Relaxed structures: WMoSe4

In a sheet of WMoSe4, every W atom was replaced by Nb, Ta or Re. Each began in the structure of WMoSe4, and the atoms and the in-plane lattice relaxed within its symmetry.

A sheet of NbMoSe4, relaxed in PBEsol (GPAW):
6
Lattice="5.8039 0 0 0 3.3516 0 0 0 16.3767" pbc="T T F"
Se 1.958 0 6.509
Se 4.811 1.676 6.543
Mo 3.852 0 8.188
Nb 0.992 1.676 8.188
Se 4.811 1.676 9.833
Se 1.958 0 9.868
